Relaxed structures: WMo3S7Se

In WMo3S7Se, every Mo atom was replaced by Nb or Ta. Each began in the structure of WMo3S7Se, and the atoms and the lattice relaxed within its symmetry.

WMo3S7Se (P3m1), relaxed in PBE+D3(BJ) (VASP):
{"group": "P3m1", "cell": {"a": 3.165, "c": 24.336}, "sites": [["Mo", "1a", 0, 0, 0.1238], ["Mo", "1a", 0, 0, 0.6274], ["Mo", "1c", "2/3", "1/3", 0.3706], ["S", "1a", 0, 0, 0.3071], ["S", "1a", 0, 0, 0.8111], ["S", "1a", 0, 0, 0.9402], ["S", "1c", "2/3", "1/3", 0.0598], ["S", "1c", "2/3", "1/3", 0.1879], ["S", "1c", "2/3", "1/3", 0.5633], ["S", "1c", "2/3", "1/3", 0.6915], ["Se", "1a", 0, 0, 0.4417], ["W", "1c", "2/3", "1/3", 0.8756]]}

WTa3S7Se (P3m1), relaxed in PBE+D3(BJ) (VASP):
{"group": "P3m1", "cell": {"a": 3.279, "c": 24.258}, "sites": [["S", "1a", 0, 0, 0.3055], ["S", "1a", 0, 0, 0.813], ["S", "1a", 0, 0, 0.9391], ["S", "1c", "2/3", "1/3", 0.0587], ["S", "1c", "2/3", "1/3", 0.1884], ["S", "1c", "2/3", "1/3", 0.5634], ["S", "1c", "2/3", "1/3", 0.6931], ["Se", "1a", 0, 0, 0.4417], ["Ta", "1a", 0, 0, 0.1236], ["Ta", "1a", 0, 0, 0.6283], ["Ta", "1c", "2/3", "1/3", 0.3692], ["W", "1c", "2/3", "1/3", 0.876]]}
